Relaxed structures: C4H6N2Te2Ge

In C4H6N2Te2Ge at 1 GPa, every Ge atom was replaced by Si or Pb. Each began in the structure of C4H6N2Te2Ge, and the atoms and the lattice relaxed at 1 GPa within its symmetry.

C4H6N2Te2Ge (Pmmn), at 1 GPa, relaxed in HSE06+D3 (VASP):
{"group": "Pmmn", "origin": 2, "cell": {"a": 7.792, "b": 10.624, "c": 5.57}, "sites": [["C", "4e", 0.25, 0.053, 0.8883], ["C", "4f", 0.029, 0.25, 0.3435], ["Ge", "2a", 0.25, 0.25, 0.4944], ["H", "4f", 0.0426, 0.25, 0.1492], ["H", "8g", 0.0398, 0.6656, 0.6019], ["N", "4e", 0.25, 0.1209, 0.722], ["Te", "4e", 0.25, 0.5608, 0.1642]]}

C4H6N2Te2Si (Pmmn), at 1 GPa, relaxed in HSE06+D3 (VASP):
{"group": "Pmmn", "origin": 2, "cell": {"a": 7.817, "b": 11.202, "c": 5.268}, "sites": [["C", "4e", 0.25, 0.0548, 0.8983], ["C", "4f", 0.0467, 0.25, 0.356], ["H", "4f", 0.0683, 0.25, 0.1518], ["H", "8g", 0.0279, 0.6706, 0.5985], ["N", "4e", 0.25, 0.131, 0.7442], ["Si", "2a", 0.25, 0.25, 0.5329], ["Te", "4e", 0.25, 0.5696, 0.1549]]}

C4H6N2Te2Si (Pmmn), at 1 GPa, relaxed in rVV10 (our DFT code):
{"group": "Pmmn", "origin": 2, "cell": {"a": 7.634, "b": 10.995, "c": 5.247}, "sites": [["C", "4e", 0.25, 0.0527, 0.9033], ["C", "4f", 0.04, 0.25, 0.3456], ["H", "4f", 0.0624, 0.25, 0.1392], ["H", "8g", 0.0369, 0.6685, 0.6086], ["N", "4e", 0.25, 0.1279, 0.7402], ["Si", "2a", 0.25, 0.25, 0.5253], ["Te", "4e", 0.25, 0.5717, 0.1723]]}

C4H6N2Te2Si (Pmmn), at 1 GPa, relaxed in r2SCAN+D3(BJ) (our DFT code):
{"group": "Pmmn", "origin": 2, "cell": {"a": 7.692, "b": 11.025, "c": 5.214}, "sites": [["C", "4e", 0.25, 0.0534, 0.9018], ["C", "4f", 0.0442, 0.25, 0.347], ["H", "4f", 0.0674, 0.25, 0.1411], ["H", "8g", 0.0321, 0.6694, 0.6086], ["N", "4e", 0.25, 0.1293, 0.7419], ["Si", "2a", 0.25, 0.25, 0.5282], ["Te", "4e", 0.25, 0.5707, 0.1651]]}

C4H6N2Te2Pb (Pmmn), at 1 GPa, relaxed in HSE06+D3 (VASP):
{"group": "Pmmn", "origin": 2, "cell": {"a": 7.904, "b": 9.576, "c": 6.309}, "sites": [["C", "4e", 0.25, 0.0443, 0.8407], ["C", "4f", 0.0242, 0.75, 0.6222], ["H", "4f", 0.0683, 0.75, 0.7853], ["H", "8g", 0.0588, 0.6552, 0.5382], ["N", "4e", 0.25, 0.0862, 0.6676], ["Pb", "2a", 0.25, 0.25, 0.3651], ["Te", "4e", 0.25, 0.5382, 0.1323]]}

C4H6N2Te2Pb (Pmmn), at 1 GPa, relaxed in rVV10 (our DFT code):
{"group": "Pmmn", "origin": 2, "cell": {"a": 7.809, "b": 9.505, "c": 6.355}, "sites": [["C", "4e", 0.25, 0.0399, 0.8376], ["C", "4f", 0.0357, 0.75, 0.6123], ["H", "4f", 0.0851, 0.75, 0.7732], ["H", "8g", 0.0648, 0.6534, 0.5264], ["N", "4e", 0.25, 0.08, 0.6629], ["Pb", "2a", 0.25, 0.25, 0.3563], ["Te", "4e", 0.25, 0.5439, 0.1316]]}

C4H6N2Te2Pb (Pmmn), at 1 GPa, relaxed in r2SCAN+D3(BJ) (our DFT code):
{"group": "Pmmn", "origin": 2, "cell": {"a": 7.78, "b": 9.539, "c": 6.277}, "sites": [["C", "4e", 0.25, 0.0435, 0.841], ["C", "4f", 0.0309, 0.75, 0.6216], ["H", "4f", 0.0757, 0.75, 0.7853], ["H", "8g", 0.0646, 0.6546, 0.537], ["N", "4e", 0.25, 0.0855, 0.6667], ["Pb", "2a", 0.25, 0.25, 0.3641], ["Te", "4e", 0.25, 0.5405, 0.1329]]}
